AuIn3 (C2/m)

The starting structure is that of In (I4/mmm), with 1/4 of the In replaced by Au in one ordered arrangement.

Method
GPAW relaxed the cell in PBEsol, with GPAW's PBE PAW data sets, plane waves to 550 eV, Gaussian smearing of 0.1 eV.

Computing times, on virtual CPUs of a shared server
Method | k-points | One run
PBEsol (GPAW) | 12×12×4 | 3.5 min on 2 CPUs
r2SCAN (VASP) | 12×12×4 | not given
One run is the wall time to compute the 4-atom cell from scratch, at fixed geometry with those k-points, plus any analysis of its bands, orbitals and charges, which differs between methods.

A machine-learned potential finds that this structure, once disturbed, distorts and gains at least 11 meV per atom. The density of states is a broadened average over interpolated bands, and can be 20% or more from the value at the Fermi level itself. The Fermi velocity is from interpolated bands, which at times puts it 10 to 20% too low.

Structure
{"space_group": "C2/m (No. 12)", "abc_angstrom": [6.164, 3.559, 8.796], "angles": [90, 104.64, 90], "sites": [["In", "4i", 0.2549, 0, 0.2765], ["In", "2b", 0, 0.5, 0], ["Au", "2c", 0, 0, 0.5]]}

Stability
The machine-learned potential PET-OMat-S relaxes the crystal into a higher symmetry, or very nearly so.

Properties
Method | Formation energy (eV/atom) | Volume per atom (Å³) | Density of states at E_F (states/eV per atom) | Mean Fermi velocity (10⁵ m/s)
PBEsol | −0.089 | 23.34 | 0.41 | 9.6

It has no band gap in PBEsol, and the states at the Fermi level are mainly In p and In s.